Relaxed structures: LaPdSn2

Films of LaPdSn2 with (001) faces were cut to different thicknesses. Each has the bulk's composition, and bare surfaces. The in-plane lattice was held at the bulk's, and all atoms relaxed.

The (001) surface of LaPdSn2 (Cmcm), 4.6 Å film, relaxed in r2SCAN:
8
Lattice="9.8728 -0.0104 0 -1.0502 4.4415 0 0 0 15.3126" pbc="T T F"
Sn 8.744 2.068 6.364
Sn 4.093 3.313 6.427
Pd 6.136 1.451 6.627
La 1.999 0.473 6.872
La 6.823 3.958 8.441
Pd 2.687 2.98 8.685
Sn 4.73 1.118 8.885
Sn 0.079 2.364 8.949

The (001) surface of LaPdSn2 (Cmcm), 4.6 Å film, relaxed in PBEsol:
8
Lattice="9.7538 0.0002 0 -1.0329 4.3682 0 0 0 15.3126" pbc="T T F"
Sn 8.65 2.045 6.356
Sn 4.026 3.258 6.414
Pd 6.062 1.434 6.616
La 1.982 0.469 6.902
La 6.739 3.9 8.411
Pd 2.658 2.935 8.697
Sn 4.695 1.11 8.899
Sn 0.071 2.323 8.957

The (001) surface of LaPdSn2 (Cmcm), 6.9 Å film, relaxed in r2SCAN:
12
Lattice="9.8728 -0.0104 0 -1.0502 4.4415 0 0 0 17.6253" pbc="T T F"
Sn 8.717 2.061 6.265
Sn 4.187 3.335 6.47
La 1.951 0.461 6.714
Pd 6.145 1.453 6.763
Sn 4.53 1.071 8.813
Sn 0.06 2.359 8.813
Pd 2.638 2.969 8.813
La 6.829 3.96 8.813
La 1.951 0.461 10.911
Pd 6.145 1.453 10.862
Sn 4.187 3.335 11.155
Sn 8.717 2.061 11.36

The (001) surface of LaPdSn2 (Cmcm), 6.9 Å film, relaxed in PBEsol:
12
Lattice="9.7538 0.0002 0 -1.0329 4.3682 0 0 0 17.6253" pbc="T T F"
Sn 8.618 2.038 6.251
Sn 4.115 3.279 6.443
Pd 6.077 1.437 6.734
La 1.947 0.46 6.751
Sn 4.517 1.068 8.813
Sn 0.045 2.317 8.813
Pd 2.616 2.925 8.813
La 6.715 3.894 8.813
La 1.947 0.46 10.874
Pd 6.077 1.437 10.891
Sn 4.115 3.279 11.182
Sn 8.618 2.038 11.374

The (001) surface of LaPdSn2 (Cmcm), 9.3 Å film, relaxed in r2SCAN:
16
Lattice="9.8728 -0.0104 0 -1.0502 4.4415 0 0 0 19.9379" pbc="T T F"
Sn 8.725 2.063 6.304
Sn 4.111 3.317 6.391
Pd 6.142 1.452 6.647
La 2.095 0.495 6.711
La 6.805 3.954 8.714
Sn 4.67 1.104 8.79
Sn 0.196 2.391 8.771
Pd 2.753 2.996 8.864
Pd 6.069 1.435 11.074
Sn 4.152 3.327 11.148
La 2.017 0.477 11.224
Sn 8.627 2.04 11.167
La 6.727 3.936 13.227
Pd 2.681 2.979 13.291
Sn 4.712 1.114 13.547
Sn 0.097 2.368 13.634

The (001) surface of LaPdSn2 (Cmcm), 9.3 Å film, relaxed in PBEsol:
16
Lattice="9.7538 0.0002 0 -1.0329 4.3682 0 0 0 19.9379" pbc="T T F"
Sn 8.627 2.04 6.294
Sn 4.072 3.269 6.402
La 2.082 0.492 6.749
Pd 6.08 1.438 6.666
La 6.727 3.897 8.742
Sn 4.624 1.093 8.809
Sn 0.176 2.348 8.769
Pd 2.708 2.947 8.855
Pd 6.012 1.422 11.083
Sn 4.097 3.275 11.129
La 1.994 0.472 11.196
Sn 8.545 2.02 11.169
La 6.639 3.876 13.189
Pd 2.641 2.931 13.272
Sn 4.649 1.099 13.536
Sn 0.094 2.328 13.644
